Relaxed structures: InGaTe2

In InGaTe2, every In atom was replaced by Li, Au or Tl. Each began in the structure of InGaTe2, and the atoms and the lattice relaxed within its symmetry.

InGaTe2 (R-3m), relaxed in PBE (GPAW):
{"group": "R-3m", "cell": {"a": 4.297, "c": 21.195}, "sites": [["Ga", "3a", 0, 0, 0], ["In", "3b", 0, 0, 0.5], ["Te", "6c", 0, 0, 0.2533]]}

InGaTe2 (R-3m), relaxed in SCAN (GPAW):
{"group": "R-3m", "cell": {"a": 4.24, "c": 20.904}, "sites": [["Ga", "3a", 0, 0, 0], ["In", "3b", 0, 0, 0.5], ["Te", "6c", 0, 0, 0.2534]]}

LiGaTe2 (R-3m), relaxed in PBEsol (VASP):
{"group": "R-3m", "cell": {"a": 3.972, "c": 21.004}, "sites": [["Ga", "3a", 0, 0, 0], ["Li", "3b", 0, 0, 0.5], ["Te", "6c", 0, 0, 0.2552]]}

LiGaTe2 (R-3m), relaxed in SCAN (GPAW):
{"group": "R-3m", "cell": {"a": 4.009, "c": 21.18}, "sites": [["Ga", "3a", 0, 0, 0], ["Li", "3b", 0, 0, 0.5], ["Te", "6c", 0, 0, 0.257]]}

AuGaTe2 (R-3m), unstable to distortion according to a learned potential, relaxed in SCAN (GPAW):
{"group": "R-3m", "cell": {"a": 4.07, "c": 19.732}, "sites": [["Au", "3b", 0, 0, 0.5], ["Ga", "3a", 0, 0, 0], ["Te", "6c", 0, 0, 0.2487]]}

TlGaTe2 (R-3m), relaxed in PBE (GPAW):
{"group": "R-3m", "cell": {"a": 4.204, "c": 23.548}, "sites": [["Ga", "3a", 0, 0, 0], ["Te", "6c", 0, 0, 0.2667], ["Tl", "3b", 0, 0, 0.5]]}

TlGaTe2 (R-3m), relaxed in SCAN (GPAW):
{"group": "R-3m", "cell": {"a": 4.148, "c": 23.179}, "sites": [["Ga", "3a", 0, 0, 0], ["Te", "6c", 0, 0, 0.2665], ["Tl", "3b", 0, 0, 0.5]]}

LiGaTe2 (R-3m), held on the lattice of InGaTe2, relaxed in PBE (GPAW):
{"group": "R-3m", "cell": {"a": 4.297, "c": 21.198}, "sites": [["Ga", "3a", 0, 0, 0], ["Li", "3b", 0, 0, 0.5], ["Te", "6c", 0, 0, 0.2575]]}

LiGaTe2 (R-3m), held on the lattice of InGaTe2, relaxed in PBEsol (VASP):
{"group": "R-3m", "cell": {"a": 4.219, "c": 20.873}, "sites": [["Ga", "3a", 0, 0, 0], ["Li", "3b", 0, 0, 0.5], ["Te", "6c", 0, 0, 0.2572]]}

LiGaTe2 (R-3m), held on the lattice of InGaTe2, relaxed in SCAN (GPAW):
{"group": "R-3m", "cell": {"a": 4.241, "c": 20.904}, "sites": [["Ga", "3a", 0, 0, 0], ["Li", "3b", 0, 0, 0.5], ["Te", "6c", 0, 0, 0.2584]]}
